Ti3Au5 (P4/mmm)

The starting structure is a calculated one from the Alexandria database (agm002190723).

Structure relaxed by r2SCAN in our DFT code. Also run on that structure: the hybrid HSE06 (our DFT code) and PBEsol+SOC (VASP). Relaxed separately: PBEsol (our DFT code).

Computing times, on virtual CPUs of a shared AMD EPYC server
Method | k-points | One run
r2SCAN (our DFT code) | 11×11×3 | 62 s on 2 CPUs
r2SCAN (VASP) | 11×11×3 | not given
PBEsol (our DFT code) | 11×11×3 | 94 s on 1 CPU
PBEsol+SOC (VASP) | 11×11×3 | not given
r2SCAN (our DFT code, second run) | 11×11×3 | 44 s on 1 CPU
HSE06 (our DFT code) | 10×10×3 | 74 s on 12 CPUs
HISS (our DFT code) | 10×10×3 | 65 s on 12 CPUs
PBEsol+DMFT (w2dynamics) | 10×10×4 | not given
One run is the wall time to compute the 8-atom cell from scratch, at fixed geometry with those k-points, plus any analysis of its bands, orbitals and charges, which differs between methods. DMFT's k-points and times are for primitive cells, which can have fewer atoms, and one run covers its bands and all the iterations of its loop.

r2SCAN tends to overstate a metal's moments. HSE06 tends to make a metal's bands too wide and its moments too large, so a GGA is often nearer to measurement. The density of states is a broadened average over interpolated bands, and can be 20% or more from the value at the Fermi level itself. The spins were started parallel, and another order may lie lower.

Tetragonal, P4/mmm (No. 123), with a = 3.428 Å, c = 11.553 Å
Ti 1a (0, 0, 0), 2h (1/2, 1/2, 0.3722)
Au 1b (0, 0, 1/2), 2g (0, 0, 0.2513), 2h (1/2, 1/2, 0.1215)

At 0 K, PBEsol finds almost no stiffness against one strain.

Formation energy (eV/atom): r2SCAN gives −0.459, PBEsol gives −0.455
Spin moment per atom (μB): r2SCAN gives 0.30, HSE06 gives 0.34, PBEsol gives 0.06, PBEsol+SOC gives 0.11
Volume per atom (Å³): r2SCAN gives 16.97, PBEsol gives 16.52
Density of states at E_F (states/eV per atom): r2SCAN gives 0.59, HSE06 gives 0.36, PBEsol gives 0.83, PBEsol+SOC gives 0.89
Highest phonon at Γ (cm⁻¹): PBEsol gives 242

It has no band gap in r2SCAN, and the states at the Fermi level are mainly Ti d. It has none in HSE06 or HISS either. The force field EAM has no result, as it relaxes the parent to another structure. Dynamical mean-field theory (PBEsol+DMFT in w2dynamics; U = 3.7 eV and J = 0.57 eV on Ti d) describes the paramagnet at 600 K. Such results depend on U and J. The paramagnet is a Fermi liquid. It has a mass enhancement of 1.4 and no large unscreened d moment.